Relaxed structures: Li2Cr3TeO8

In Li2Cr3TeO8, every Te atom was replaced by S or Se. Each began in the structure of Li2Cr3TeO8, and the atoms and the lattice relaxed within its symmetry.

Li2Cr3SeO8 (R-3m), held on the lattice of Li2Cr3TeO8, spin-polarized, relaxed in PBEsol (VASP):
{"group": "R-3m", "cell": {"a": 5.872, "c": 15.158}, "sites": [["Cr", "9e", 0, 0.5, 0], ["Li", "6c", 0, 0, 0.1305], ["O", "6c", 0, 0, 0.2671], ["O", "18h", 0.0349, 0.5174, 0.2565], ["Se", "3b", 0, 0, 0.5]]}
